Relaxed structures: Cd3Zn2Se5

In Cd3Zn2Se5, every Zn atom was replaced by Be, Mg or Hg. Each began in the structure of Cd3Zn2Se5, and the atoms and the lattice relaxed within its symmetry.

Cd3Zn2Se5 (Imm2), relaxed in PBEsol (VASP):
{"group": "Imm2", "cell": {"a": 4.158, "b": 21.001, "c": 5.893}, "sites": [["Cd", "2a", 0, 0, 0.0008], ["Cd", "4d", 0, 0.3926, 0.9981], ["Se", "2b", 0, 0.5, 0.7695], ["Se", "4d", 0, 0.1069, 0.7692], ["Se", "4d", 0, 0.293, 0.7261], ["Zn", "4d", 0, 0.204, 0.9965]]}

Cd3Zn2Se5 (Imm2), relaxed in SG4 (VASP):
{"group": "Imm2", "cell": {"a": 4.156, "b": 21.004, "c": 5.892}, "sites": [["Cd", "2a", 0, 0, 0.0011], ["Cd", "4d", 0, 0.3924, 0.9979], ["Se", "2b", 0, 0.5, 0.7704], ["Se", "4d", 0, 0.107, 0.7695], ["Se", "4d", 0, 0.2929, 0.7255], ["Zn", "4d", 0, 0.2041, 0.9963]]}

Cd3Zn2Se5 (Imm2), relaxed in r2SCAN (GPAW):
{"group": "Imm2", "cell": {"a": 4.175, "b": 21.128, "c": 5.917}, "sites": [["Cd", "2b", 0, 0.5, 0.0006], ["Cd", "4d", 0, 0.1075, 0.9978], ["Se", "2a", 0, 0, 0.7704], ["Se", "4d", 0, 0.2072, 0.7258], ["Se", "4d", 0, 0.3929, 0.77], ["Zn", "4d", 0, 0.2959, 0.9958]]}

Cd3Be2Se5 (Imm2), relaxed in PBEsol (VASP):
{"group": "Imm2", "cell": {"a": 3.971, "b": 20.569, "c": 5.638}, "sites": [["Be", "4d", 0, 0.2078, 0.986], ["Cd", "2a", 0, 0, 0.0019], ["Cd", "4d", 0, 0.3845, 0.993], ["Se", "2b", 0, 0.5, 0.7981], ["Se", "4d", 0, 0.1142, 0.7937], ["Se", "4d", 0, 0.285, 0.7023]]}

Cd3Be2Se5 (Imm2), relaxed in SG4 (VASP):
{"group": "Imm2", "cell": {"a": 3.956, "b": 20.58, "c": 5.625}, "sites": [["Be", "4d", 0, 0.2921, 0.9852], ["Cd", "2b", 0, 0.5, 0.0027], ["Cd", "4d", 0, 0.1163, 0.992], ["Se", "2a", 0, 0, 0.8017], ["Se", "4d", 0, 0.2156, 0.7004], ["Se", "4d", 0, 0.3857, 0.7952]]}

Cd3Be2Se5 (Imm2), relaxed in r2SCAN (GPAW):
{"group": "Imm2", "cell": {"a": 3.999, "b": 20.741, "c": 5.665}, "sites": [["Be", "4d", 0, 0.2925, 0.0157], ["Cd", "2b", 0, 0.5, 0.9978], ["Cd", "4d", 0, 0.1152, 0.0069], ["Se", "2a", 0, 0, 0.2019], ["Se", "4d", 0, 0.2147, 0.2963], ["Se", "4d", 0, 0.3861, 0.2064]]}

Cd3Mg2Se5 (Imm2), relaxed in PBEsol (VASP):
{"group": "Imm2", "cell": {"a": 4.269, "b": 21.273, "c": 6.027}, "sites": [["Cd", "2b", 0, 0.5, 0.9983], ["Cd", "4d", 0, 0.1025, 0.9992], ["Mg", "4d", 0, 0.2987, 0.0026], ["Se", "2a", 0, 0, 0.7541], ["Se", "4d", 0, 0.203, 0.7416], ["Se", "4d", 0, 0.3972, 0.7555]]}

Cd3Hg2Se5 (Imm2), relaxed in PBEsol (VASP):
{"group": "Imm2", "cell": {"a": 4.326, "b": 21.59, "c": 6.113}, "sites": [["Cd", "2a", 0, 0, 0.0003], ["Cd", "4d", 0, 0.4006, 0.0001], ["Hg", "4d", 0, 0.1993, 0.0006], ["Se", "2b", 0, 0.5, 0.748], ["Se", "4d", 0, 0.0991, 0.7474], ["Se", "4d", 0, 0.3004, 0.7527]]}
